Relaxed structures: CuInF4

In CuInF4, a fraction x of the Cu atoms was replaced by Li. Every composition used one cell of 12 atoms with 2 of these sites, and the atoms and the lattice relaxed.

LiInF4 (Cmmm), relaxed in PBEsol (Quantum ESPRESSO):
{"group": "Cmmm", "cell": {"a": 6.624, "b": 6.68, "c": 3.303}, "sites": [["F", "4h", 0.1953, 0, 0.5], ["F", "4i", 0, 0.2999, 0], ["In", "2c", 0, 0.5, 0.5], ["Li", "2a", 0, 0, 0]]}
